Relaxed structures: Ni2Pt2GeSi3

A uniaxial stress strained Ni2Pt2GeSi3 along [010]. Positive strain is tensile. Indices refer to the conventional cell of the ordered crystal (Pm). The atoms and the rest of the lattice relaxed, so that the only stress is the imposed one.

Ni2Pt2GeSi3 (Pm), relaxed in PBE (VASP):
{"group": "Pm", "cell": {"a": 5.443, "b": 3.541, "c": 5.928, "beta": 90.21}, "sites": [["Ge", "1a", 0.6731, 0, 0.9101], ["Ni", "1a", 0.0046, 0, 0.2007], ["Ni", "1b", 0.4961, 0.5, 0.685], ["Pt", "1a", 0.5029, 0, 0.3165], ["Pt", "1b", 0.007, 0.5, 0.8065], ["Si", "1a", 0.1787, 0, 0.5784], ["Si", "1b", 0.3141, 0.5, 0.0889], ["Si", "1b", 0.8235, 0.5, 0.4139]]}

Ni2Pt2GeSi3 (Pm), -1.6% uniaxial strain along [010], relaxed in PBE (VASP):
{"group": "Pm", "cell": {"a": 5.476, "b": 3.484, "c": 5.964, "beta": 90.23}, "sites": [["Ge", "1a", 0.6729, 0, 0.9128], ["Ni", "1a", 0.0047, 0, 0.2006], ["Ni", "1b", 0.4954, 0.5, 0.6852], ["Pt", "1a", 0.5029, 0, 0.3168], ["Pt", "1b", 0.0071, 0.5, 0.8067], ["Si", "1a", 0.1792, 0, 0.5756], ["Si", "1b", 0.3141, 0.5, 0.0858], ["Si", "1b", 0.8238, 0.5, 0.4166]]}

Ni2Pt2GeSi3 (Pm), -0.8% uniaxial strain along [010], relaxed in PBE (VASP):
{"group": "Pm", "cell": {"a": 5.46, "b": 3.513, "c": 5.946, "beta": 90.22}, "sites": [["Ge", "1a", 0.673, 0, 0.9114], ["Ni", "1a", 0.0046, 0, 0.2006], ["Ni", "1b", 0.4957, 0.5, 0.6851], ["Pt", "1a", 0.5029, 0, 0.3167], ["Pt", "1b", 0.0071, 0.5, 0.8066], ["Si", "1a", 0.1789, 0, 0.577], ["Si", "1b", 0.3141, 0.5, 0.0873], ["Si", "1b", 0.8236, 0.5, 0.4153]]}

Ni2Pt2GeSi3 (Pm), +0.8% uniaxial strain along [010], relaxed in PBE (VASP):
{"group": "Pm", "cell": {"a": 5.427, "b": 3.569, "c": 5.908, "beta": 90.21}, "sites": [["Ge", "1a", 0.6732, 0, 0.9086], ["Ni", "1a", 0.0045, 0, 0.2007], ["Ni", "1b", 0.4964, 0.5, 0.6848], ["Pt", "1a", 0.503, 0, 0.3164], ["Pt", "1b", 0.0069, 0.5, 0.8065], ["Si", "1a", 0.1785, 0, 0.5799], ["Si", "1b", 0.3141, 0.5, 0.0905], ["Si", "1b", 0.8234, 0.5, 0.4126]]}

Ni2Pt2GeSi3 (Pm), +1.6% uniaxial strain along [010], relaxed in PBE (VASP):
{"group": "Pm", "cell": {"a": 5.409, "b": 3.598, "c": 5.892, "beta": 90.2}, "sites": [["Ge", "1a", 0.6732, 0, 0.9072], ["Ni", "1a", 0.0046, 0, 0.2007], ["Ni", "1b", 0.4966, 0.5, 0.6847], ["Pt", "1a", 0.5032, 0, 0.3162], ["Pt", "1b", 0.0067, 0.5, 0.8063], ["Si", "1a", 0.1785, 0, 0.5814], ["Si", "1b", 0.3138, 0.5, 0.0923], ["Si", "1b", 0.8234, 0.5, 0.4112]]}

Ni2Pt2GeSi3 (Pm), +1.6% uniaxial strain along [010], other dimensions held, relaxed in PBE (VASP):
{"group": "Pm", "cell": {"a": 5.443, "b": 3.598, "c": 5.928, "beta": 90.21}, "sites": [["Ge", "1a", 0.6745, 0, 0.9081], ["Ni", "1a", 0.0037, 0, 0.2018], ["Ni", "1b", 0.4976, 0.5, 0.685], ["Pt", "1a", 0.5019, 0, 0.3155], ["Pt", "1b", 0.0081, 0.5, 0.8054], ["Si", "1a", 0.1792, 0, 0.5806], ["Si", "1b", 0.3131, 0.5, 0.0915], ["Si", "1b", 0.822, 0.5, 0.4122]]}
